Relaxed structures: Zr2In

Films of Zr2In with (001) faces were cut to different thicknesses. Each has the bulk's composition, and bare surfaces. Indices refer to the conventional cell of the ordered crystal (C2/m). The in-plane lattice was held at the bulk's, and all atoms relaxed.

Zr2In (C2/m), relaxed in r2SCAN+rVV10:
{"group": "C2/m", "cell": {"a": 11.918, "b": 3.27, "c": 7.152, "beta": 104.72}, "sites": [["In", "4i", 0.0295, 0.5, 0.3009], ["Zr", "4i", 0.1427, 0, 0.0325], ["Zr", "4i", 0.1891, 0, 0.6271]]}

The (001) surface of Zr2In (C2/m), 6.9 Å film, relaxed in r2SCAN:
6
Lattice="3.282 0 0 -1.641 5.9836 0 0 0 18.0683" pbc="T T F"
Zr 1.641 4.858 6.59
In 1.641 1.539 6.778
Zr 0 3.417 8.688
Zr 0 0.103 9.381
In 1.641 1.981 11.29
Zr 0 4.646 11.478

The (001) surface of Zr2In (C2/m), 6.9 Å film, relaxed in PBEsol:
6
Lattice="3.2144 0 0 -1.6072 5.9273 0 0 0 18.0683" pbc="T T F"
Zr 1.607 4.77 6.632
In 1.607 1.521 6.79
Zr 0 3.368 8.722
Zr 0 0.119 9.346
In 1.607 1.966 11.278
Zr 0 4.644 11.437

The (001) surface of Zr2In (C2/m), 6.9 Å film, relaxed in r2SCAN+rVV10:
6
Lattice="3.2704 0 0 -1.6352 5.9584 0 0 0 18.0683" pbc="T T F"
Zr 1.635 4.828 6.59
In 1.635 1.531 6.783
Zr 0 3.398 8.695
Zr 0 0.107 9.373
In 1.635 1.974 11.285
Zr 0 4.636 11.478

The (001) surface of Zr2In (C2/m), 13.8 Å film, relaxed in r2SCAN+rVV10:
12
Lattice="3.2704 0 0 -1.6352 5.9584 0 0 0 24.9626" pbc="T T F"
Zr 1.635 4.689 6.551
In 1.635 1.421 6.742
Zr 0 3.27 8.703
Zr 1.635 5.939 9.296
In 1.635 1.888 11.077
Zr 0 4.616 11.594
Zr 0 0.643 13.368
In 1.635 3.371 13.886
Zr 0 5.278 15.666
Zr 0 1.988 16.26
In 1.635 3.837 18.221
Zr 1.635 0.569 18.412

The (001) surface of Zr2In (C2/m), 20.7 Å film, relaxed in r2SCAN:
18
Lattice="3.282 0 0 -1.641 5.9836 0 0 0 31.8569" pbc="T T F"
Zr 1.641 4.681 6.518
In 1.641 1.398 6.704
Zr 0 3.258 8.672
Zr 1.641 5.936 9.261
In 1.641 1.853 11.054
Zr 0 4.598 11.564
Zr 0 0.565 13.333
In 1.641 3.31 13.847
Zr 0 5.181 15.69
Zr 0 1.86 16.167
In 1.641 3.73 18.01
Zr 1.641 0.492 18.524
Zr 0 2.443 20.293
In 1.641 5.187 20.803
Zr 1.641 1.104 22.596
Zr 0 3.782 23.184
In 1.641 5.643 25.153
Zr 1.641 2.36 25.339

The (001) surface of Zr2In (C2/m), 20.7 Å film, relaxed in PBEsol:
18
Lattice="3.2144 0 0 -1.6072 5.9273 0 0 0 31.8569" pbc="T T F"
Zr 1.607 4.674 6.616
In 1.607 1.468 6.761
Zr 0 3.297 8.761
Zr 0 0.077 9.256
In 1.607 1.901 11.124
Zr 0 4.665 11.536
Zr 0 0.545 13.398
In 1.607 3.312 13.818
Zr 0 5.106 15.741
Zr 0 1.869 16.115
In 1.607 3.662 18.039
Zr 1.607 0.502 18.459
Zr 0 2.309 20.321
In 1.607 5.074 20.733
Zr 1.607 0.97 22.601
Zr 0 3.678 23.096
In 1.607 5.507 25.096
Zr 1.607 2.3 25.241

The (001) surface of Zr2In (C2/m), 20.7 Å film, relaxed in r2SCAN+rVV10:
18
Lattice="3.2704 0 0 -1.6352 5.9584 0 0 0 31.8569" pbc="T T F"
Zr 1.635 4.655 6.541
In 1.635 1.392 6.734
Zr 0 3.243 8.701
Zr 1.635 5.922 9.277
In 1.635 1.849 11.074
Zr 0 4.581 11.576
Zr 0 0.563 13.344
In 1.635 3.297 13.849
Zr 0 5.153 15.695
Zr 0 1.858 16.162
In 1.635 3.714 18.008
Zr 1.635 0.489 18.513
Zr 0 2.43 20.281
In 1.635 5.162 20.783
Zr 1.635 1.089 22.58
Zr 0 3.768 23.156
In 1.635 5.619 25.123
Zr 1.635 2.356 25.316
